Relaxed structures: Sr2In2Sn3

Superlattices of Sr2In2Sn3 and Sr2Al2Sn3 were built with (001) interfaces. Each has n planes of In and then n of Al, and n was varied. Indices refer to the conventional cell of the ordered crystal (C2/m). Each stands free: its atoms and lattice relaxed, so the two kinds of layer share one in-plane lattice. The two pure crystals are given unstrained, in the same structure.

Sr2In2Sn3 (C2/m), relaxed in PBEsol (VASP):
{"group": "C2/m", "cell": {"a": 12.085, "b": 4.611, "c": 7.712, "beta": 107.41}, "sites": [["In", "4i", 0.1654, 0.5, 0.239], ["Sn", "2a", 0, 0, 0], ["Sn", "4i", 0.1043, 0, 0.4375], ["Sr", "4i", 0.1315, 0.5, 0.7791]]}

Sr2AlInSn3 (Cm), 1 + 1 superlattice, relaxed in PBEsol (VASP):
{"group": "Cm", "cell": {"a": 11.861, "b": 4.52, "c": 7.728, "beta": 108.15}, "sites": [["Al", "2a", 0.1587, 0.5, 0.2474], ["In", "2a", 0.3407, 0, 0.763], ["Sn", "2a", 0.0168, 0, 0.0156], ["Sn", "2a", 0.1041, 0, 0.4346], ["Sn", "2a", 0.3847, 0.5, 0.5475], ["Sr", "2a", 0.1338, 0.5, 0.78], ["Sr", "2a", 0.3611, 0, 0.2119]]}

Sr2AlInSn3 (C2/m), 2 + 2 superlattice, relaxed in PBEsol (VASP):
{"group": "C2/m", "cell": {"a": 11.833, "b": 4.541, "c": 15.383, "beta": 108.15}, "sites": [["Al", "4i", 0.1529, 0.5, 0.6221], ["In", "4i", 0.1663, 0.5, 0.1186], ["Sn", "2a", 0, 0, 0], ["Sn", "2c", 0, 0, 0.5], ["Sn", "4i", 0.1016, 0, 0.7154], ["Sn", "4i", 0.1167, 0, 0.226], ["Sr", "4i", 0.1281, 0.5, 0.8871], ["Sr", "4i", 0.1445, 0.5, 0.3959]]}

Sr2Al2Sn3 (C2/m), relaxed in PBEsol (VASP):
{"group": "C2/m", "cell": {"a": 11.659, "b": 4.449, "c": 7.675, "beta": 109.17}, "sites": [["Al", "4i", 0.155, 0.5, 0.2442], ["Sn", "2a", 0, 0, 0], ["Sn", "4i", 0.1126, 0, 0.4434], ["Sr", "4i", 0.141, 0.5, 0.7876]]}
